Relaxed structures: Ti2TaCo9

The amount of Al in Ti2TaCo9 was varied, by putting it in place of one Co atom (site 4 of 4) in cells of 24 and 12 atoms. In each cell the atoms and the lattice relaxed.

Ti2TaCo9 (P4/mmm), relaxed in PBE (VASP):
{"group": "P4/mmm", "cell": {"a": 3.596, "c": 10.756}, "sites": [["Co", "1c", 0.5, 0.5, 0], ["Co", "2e", 0, 0.5, 0.5], ["Co", "2h", 0.5, 0.5, 0.3346], ["Co", "4i", 0, 0.5, 0.1703], ["Ta", "1a", 0, 0, 0], ["Ti", "2g", 0, 0, 0.3361]]}

Ti2TaCo9 (P4/mmm), relaxed in SCAN (VASP):
{"group": "P4/mmm", "cell": {"a": 3.55, "c": 10.622}, "sites": [["Co", "1c", 0.5, 0.5, 0], ["Co", "2e", 0, 0.5, 0.5], ["Co", "2h", 0.5, 0.5, 0.3344], ["Co", "4i", 0, 0.5, 0.1696], ["Ta", "1a", 0, 0, 0], ["Ti", "2g", 0, 0, 0.3362]]}

Ti2TaCo9 (P4/mmm), relaxed in PW91 (SIESTA):
{"group": "P4/mmm", "cell": {"a": 3.598, "c": 10.766}, "sites": [["Co", "1c", 0.5, 0.5, 0], ["Co", "2e", 0, 0.5, 0.5], ["Co", "2h", 0.5, 0.5, 0.3346], ["Co", "4i", 0, 0.5, 0.1703], ["Ta", "1a", 0, 0, 0], ["Ti", "2g", 0, 0, 0.3362]]}

Al substituting for Co (site 4 of 4) in Ti2TaCo9 (P4/mmm), 11.1% Al, relaxed in PBEsol (GPAW):
12
Lattice="3.6464 0 0 0 3.4545 0 0 0 11.0532" pbc="T T T"
Ta 0 0 0
Co 1.823 1.727 0
Co 1.823 0 1.821
Co 0 1.727 1.831
Ti 0 0 3.525
Co 1.823 1.727 3.61
Al 1.823 0 5.527
Co 0 1.727 5.527
Co 1.823 1.727 7.443
Ti 0 0 7.528
Co 1.823 0 9.232
Co 0 1.727 9.223

Al substituting for Co (site 4 of 4) in Ti2TaCo9 (P4/mmm), 11.1% Al, relaxed in PBE (VASP):
12
Lattice="3.6888 0 0 0 3.4809 0 0 0 11.1781" pbc="T T T"
Ta 0 0 0
Co 1.844 1.74 0
Co 1.844 0 1.84
Co 0 1.74 1.849
Ti 0 0 3.563
Co 1.844 1.74 3.654
Al 1.844 0 5.589
Co 0 1.74 5.589
Co 1.844 1.74 7.524
Ti 0 0 7.615
Co 1.844 0 9.338
Co 0 1.74 9.329

Al substituting for Co (site 4 of 4) in Ti2TaCo9 (P4/mmm), 11.1% Al, relaxed in SCAN (VASP):
12
Lattice="3.6462 0 0 0 3.4238 0 0 0 11.0804" pbc="T T T"
Ta 0 0 0
Co 1.823 1.712 0
Co 1.823 0 1.816
Co 0 1.712 1.815
Ti 0 0 3.523
Co 1.823 1.712 3.618
Al 1.823 0 5.54
Co 0 1.712 5.54
Co 1.823 1.712 7.462
Ti 0 0 7.558
Co 1.823 0 9.264
Co 0 1.712 9.265

Al substituting for Co (site 4 of 4) in Ti2TaCo9 (P4/mmm), 11.1% Al, relaxed in PW91 (SIESTA):
12
Lattice="3.691 0 0 0 3.4903 0 0 0 11.189" pbc="T T T"
Ta 0 0 0
Co 1.845 1.745 0
Co 1.845 0 1.841
Co 0 1.745 1.852
Ti 0 0 3.565
Co 1.845 1.745 3.659
Al 1.845 0 5.595
Co 0 1.745 5.595
Co 1.845 1.745 7.53
Ti 0 0 7.624
Co 1.845 0 9.348
Co 0 1.745 9.337
